Relaxed structures: Mn2Pd5Cu

In Mn2Pd5Cu, every Mn atom was replaced by Ti or Co. Each began in the structure of Mn2Pd5Cu, and the atoms and the lattice relaxed within its symmetry.

Mn2Pd5Cu (I4/mmm), spin-polarized, relaxed in PBEsol (VASP):
{"group": "I4/mmm", "cell": {"a": 5.457, "c": 7.49}, "sites": [["Cu", "2b", 0, 0, 0.5], ["Mn", "4c", 0, 0.5, 0], ["Pd", "2a", 0, 0, 0], ["Pd", "8f", 0.25, 0.25, 0.25]]}

Mn2Pd5Cu (I4/mmm), spin-polarized, relaxed in GAM (VASP):
{"group": "I4/mmm", "cell": {"a": 5.743, "c": 7.597}, "sites": [["Cu", "2b", 0, 0, 0.5], ["Mn", "4c", 0, 0.5, 0], ["Pd", "2a", 0, 0, 0], ["Pd", "8f", 0.25, 0.25, 0.25]]}

Ti2Pd5Cu (I4/mmm), spin-polarized, relaxed in GAM (VASP):
{"group": "I4/mmm", "cell": {"a": 5.659, "c": 7.674}, "sites": [["Cu", "2b", 0, 0, 0.5], ["Pd", "2a", 0, 0, 0], ["Pd", "8f", 0.25, 0.25, 0.25], ["Ti", "4c", 0, 0.5, 0]]}

Co2Pd5Cu (I4/mmm), spin-polarized, relaxed in PBEsol (VASP):
{"group": "I4/mmm", "cell": {"a": 5.375, "c": 7.385}, "sites": [["Co", "4c", 0, 0.5, 0], ["Cu", "2b", 0, 0, 0.5], ["Pd", "2a", 0, 0, 0], ["Pd", "8f", 0.25, 0.25, 0.25]]}

Co2Pd5Cu (I4/mmm), spin-polarized, relaxed in GAM (VASP):
{"group": "I4/mmm", "cell": {"a": 5.592, "c": 7.493}, "sites": [["Co", "4c", 0, 0.5, 0], ["Cu", "2b", 0, 0, 0.5], ["Pd", "2a", 0, 0, 0], ["Pd", "8f", 0.25, 0.25, 0.25]]}

Ti2Pd5Cu (I4/mmm), held on the lattice of Mn2Pd5Cu, spin-polarized, relaxed in r2SCAN (VASP):
{"group": "I4/mmm", "cell": {"a": 5.547, "c": 7.542}, "sites": [["Cu", "2b", 0, 0, 0.5], ["Pd", "2a", 0, 0, 0], ["Pd", "8f", 0.25, 0.25, 0.25], ["Ti", "4c", 0, 0.5, 0]]}

Ti2Pd5Cu (I4/mmm), held on the lattice of Mn2Pd5Cu, spin-polarized, relaxed in PBEsol (VASP):
{"group": "I4/mmm", "cell": {"a": 5.457, "c": 7.49}, "sites": [["Cu", "2b", 0, 0, 0.5], ["Pd", "2a", 0, 0, 0], ["Pd", "8f", 0.25, 0.25, 0.25], ["Ti", "4c", 0, 0.5, 0]]}

Ti2Pd5Cu (I4/mmm), held on the lattice of Mn2Pd5Cu, spin-polarized, relaxed in GAM (VASP):
{"group": "I4/mmm", "cell": {"a": 5.743, "c": 7.597}, "sites": [["Cu", "2b", 0, 0, 0.5], ["Pd", "2a", 0, 0, 0], ["Pd", "8f", 0.25, 0.25, 0.25], ["Ti", "4c", 0, 0.5, 0]]}
